KAsHf2O6 (Amm2)

This crystal was modelled from KBiHf2O6 (Cm; itself made from BaTiO3 by substitution) by replacing Bi by As.

The geometry is from r2SCAN (VASP, 520 eV cutoff) under symmetry constraints. Values from PBEsol (VASP) and the machine-learned potential PET-OMat-S follow a separate relaxation.

Computing times, on virtual CPUs of a shared Intel Xeon server
Method | k-points | One run
r2SCAN (VASP) | 7×7×3 | 2.1 min on 2 CPUs
PBEsol (VASP) | 7×7×3 | 2 min on 1 CPU
r2SCAN+rVV10 (VASP) | 7×7×3 | 5.2 min on 1 CPU
PET-OMat-S | n/a | under 1 s on 1 CPU
One run is the wall time to compute the 10-atom cell from scratch, at fixed geometry with those k-points, plus any analysis of its bands, orbitals and charges, which differs between methods.

A machine-learned potential finds that this structure, once disturbed, distorts and gains at least 91 meV per atom.

The crystal is orthorhombic (Amm2). Its primitive cell in POSCAR format:
KAsHf2O6
1.0
2.9716 -2.8455 0.006
2.9716 2.8455 0.006
-0.0165 0 8.1293
O K Hf As
6 1 2 1
Direct
0.0157 0.5576 0.2143
0.5576 0.0157 0.2143
0.5056 0.5056 0.4971
0.0157 0.5576 0.7799
0.5576 0.0157 0.7799
0.5601 0.5601 0.9971
0.9939 0.9939 0.4971
0.4972 0.4972 0.2498
0.4972 0.4972 0.7444
0.8572 0.8572 0.9971

Property | Method and value
Band gap (eV) | r2SCAN gives 3.79, PBEsol gives 3.31
Formation energy (eV/atom) | r2SCAN gives −2.843, PBEsol gives −2.679
Volume per atom (Å³) | r2SCAN gives 13.75, PBEsol gives 13.68, PET-OMat-S gives 14.12
Harmonic-mean electron mass (m_e) | r2SCAN gives 1.248, PBEsol gives 1.147
Harmonic-mean hole mass (m_e) | PBEsol gives 1.84

In r2SCAN the gap is indirect; the valence edge is mainly O p; the conduction edge is mainly As p and Hf d.

At 0 K, PET-OMat-S finds it unstable, with imaginary vibration at the zone centre (down to 146i cm⁻¹).